Relaxed structures: KHCl2

In KHCl2, every Cl atom was replaced by F, Br or I. Each began in the structure of KHCl2, and the atoms and the lattice relaxed within its symmetry.

KHCl2 (R-3m), relaxed in optPBE-vdW (VASP):
{"group": "R-3m", "cell": {"a": 4.799, "c": 18.426}, "sites": [["Cl", "6c", 0, 0, 0.4152], ["H", "3b", 0, 0, 0.5], ["K", "3a", 0, 0, 0]]}

KHCl2 (R-3m), relaxed in WC (GPAW):
{"group": "R-3m", "cell": {"a": 4.893, "c": 17.768}, "sites": [["Cl", "6c", 0, 0, 0.4124], ["H", "3b", 0, 0, 0.5], ["K", "3a", 0, 0, 0]]}

KHCl2 (R-3m), relaxed in r2SCAN+D3(BJ) (our DFT code):
{"group": "R-3m", "cell": {"a": 4.808, "c": 17.957}, "sites": [["Cl", "6c", 0, 0, 0.4137], ["H", "3b", 0, 0, 0.5], ["K", "3a", 0, 0, 0]]}

KHCl2 (R-3m), relaxed in vdW-DF2 (SIESTA):
{"group": "R-3m", "cell": {"a": 4.754, "c": 18.739}, "sites": [["Cl", "6c", 0, 0, 0.4153], ["H", "3b", 0, 0, 0.5], ["K", "3a", 0, 0, 0]]}

KHF2 (R-3m), relaxed in r2SCAN (our DFT code):
{"group": "R-3m", "cell": {"a": 4.057, "c": 14.325}, "sites": [["F", "6c", 0, 0, 0.4207], ["H", "3b", 0, 0, 0.5], ["K", "3a", 0, 0, 0]]}

KHF2 (R-3m), relaxed in PBEsol (our DFT code):
{"group": "R-3m", "cell": {"a": 4.054, "c": 14.358}, "sites": [["F", "6c", 0, 0, 0.4204], ["H", "3b", 0, 0, 0.5], ["K", "3a", 0, 0, 0]]}

KHF2 (R-3m), relaxed in optPBE-vdW (VASP):
{"group": "R-3m", "cell": {"a": 4.051, "c": 14.727}, "sites": [["F", "6c", 0, 0, 0.4218], ["H", "3b", 0, 0, 0.5], ["K", "3a", 0, 0, 0]]}

KHF2 (R-3m), relaxed in WC (GPAW):
{"group": "R-3m", "cell": {"a": 4.034, "c": 14.366}, "sites": [["F", "6c", 0, 0, 0.4204], ["H", "3b", 0, 0, 0.5], ["K", "3a", 0, 0, 0]]}

KHF2 (R-3m), relaxed in r2SCAN+D3(BJ) (our DFT code):
{"group": "R-3m", "cell": {"a": 4.028, "c": 14.314}, "sites": [["F", "6c", 0, 0, 0.4207], ["H", "3b", 0, 0, 0.5], ["K", "3a", 0, 0, 0]]}

KHF2 (R-3m), relaxed in vdW-DF2 (SIESTA):
{"group": "R-3m", "cell": {"a": 4.073, "c": 14.575}, "sites": [["F", "6c", 0, 0, 0.4204], ["H", "3b", 0, 0, 0.5], ["K", "3a", 0, 0, 0]]}

KHBr2 (R-3m), relaxed in optPBE-vdW (VASP):
{"group": "R-3m", "cell": {"a": 5.043, "c": 19.828}, "sites": [["Br", "6c", 0, 0, 0.4135], ["H", "3b", 0, 0, 0.5], ["K", "3a", 0, 0, 0]]}

KHBr2 (R-3m), relaxed in WC (GPAW):
{"group": "R-3m", "cell": {"a": 5.167, "c": 18.909}, "sites": [["Br", "6c", 0, 0, 0.4098], ["H", "3b", 0, 0, 0.5], ["K", "3a", 0, 0, 0]]}

KHBr2 (R-3m), relaxed in r2SCAN+D3(BJ) (our DFT code):
{"group": "R-3m", "cell": {"a": 5.037, "c": 19.303}, "sites": [["Br", "6c", 0, 0, 0.4122], ["H", "3b", 0, 0, 0.5], ["K", "3a", 0, 0, 0]]}

KHBr2 (R-3m), relaxed in vdW-DF2 (SIESTA) (doubtful: it relaxed to a cell whose proportions differ from the given one's by over 8%):
{"group": "R-3m", "cell": {"a": 4.958, "c": 20.302}, "sites": [["Br", "6c", 0, 0, 0.4144], ["H", "3b", 0, 0, 0.5], ["K", "3a", 0, 0, 0]]}

KHI2 (R-3m), relaxed in optPBE-vdW (VASP):
{"group": "R-3m", "cell": {"a": 5.333, "c": 22.077}, "sites": [["H", "3b", 0, 0, 0.5], ["I", "6c", 0, 0, 0.4129], ["K", "3a", 0, 0, 0]]}

KHI2 (R-3m), relaxed in WC (GPAW):
{"group": "R-3m", "cell": {"a": 5.525, "c": 20.78}, "sites": [["H", "3b", 0, 0, 0.5], ["I", "6c", 0, 0, 0.4079], ["K", "3a", 0, 0, 0]]}

KHI2 (R-3m), relaxed in r2SCAN+D3(BJ) (our DFT code):
{"group": "R-3m", "cell": {"a": 5.337, "c": 21.548}, "sites": [["H", "3b", 0, 0, 0.5], ["I", "6c", 0, 0, 0.4117], ["K", "3a", 0, 0, 0]]}

KHI2 (R-3m), relaxed in vdW-DF2 (SIESTA) (doubtful: it relaxed to a cell whose proportions differ from the given one's by over 8%):
{"group": "R-3m", "cell": {"a": 5.236, "c": 22.505}, "sites": [["H", "3b", 0, 0, 0.5], ["I", "6c", 0, 0, 0.4138], ["K", "3a", 0, 0, 0]]}

KHBr2 (R-3m), held on the lattice of KHCl2, relaxed in r2SCAN (our DFT code):
{"group": "R-3m", "cell": {"a": 4.871, "c": 17.949}, "sites": [["Br", "6c", 0, 0, 0.4074], ["H", "3b", 0, 0, 0.5], ["K", "3a", 0, 0, 0]]}

KHBr2 (R-3m), held on the lattice of KHCl2, relaxed in PBEsol (our DFT code):
{"group": "R-3m", "cell": {"a": 4.865, "c": 17.745}, "sites": [["Br", "6c", 0, 0, 0.4059], ["H", "3b", 0, 0, 0.5], ["K", "3a", 0, 0, 0]]}

KHBr2 (R-3m), held on the lattice of KHCl2, relaxed in optPBE-vdW (VASP):
{"group": "R-3m", "cell": {"a": 4.799, "c": 18.431}, "sites": [["Br", "6c", 0, 0, 0.4092], ["H", "3b", 0, 0, 0.5], ["K", "3a", 0, 0, 0]]}

KHBr2 (R-3m), held on the lattice of KHCl2, relaxed in WC (GPAW):
{"group": "R-3m", "cell": {"a": 4.892, "c": 17.769}, "sites": [["Br", "6c", 0, 0, 0.4058], ["H", "3b", 0, 0, 0.5], ["K", "3a", 0, 0, 0]]}

KHBr2 (R-3m), held on the lattice of KHCl2, relaxed in r2SCAN+D3(BJ) (our DFT code):
{"group": "R-3m", "cell": {"a": 4.808, "c": 17.957}, "sites": [["Br", "6c", 0, 0, 0.4077], ["H", "3b", 0, 0, 0.5], ["K", "3a", 0, 0, 0]]}

KHBr2 (R-3m), held on the lattice of KHCl2, relaxed in HSE06 (VASP):
{"group": "R-3m", "cell": {"a": 4.924, "c": 17.981}, "sites": [["Br", "6c", 0, 0, 0.4076], ["H", "3b", 0, 0, 0.5], ["K", "3a", 0, 0, 0]]}

KHBr2 (R-3m), held on the lattice of KHCl2, relaxed in vdW-DF2 (SIESTA):
{"group": "R-3m", "cell": {"a": 4.754, "c": 18.739}, "sites": [["Br", "6c", 0, 0, 0.41], ["H", "3b", 0, 0, 0.5], ["K", "3a", 0, 0, 0]]}
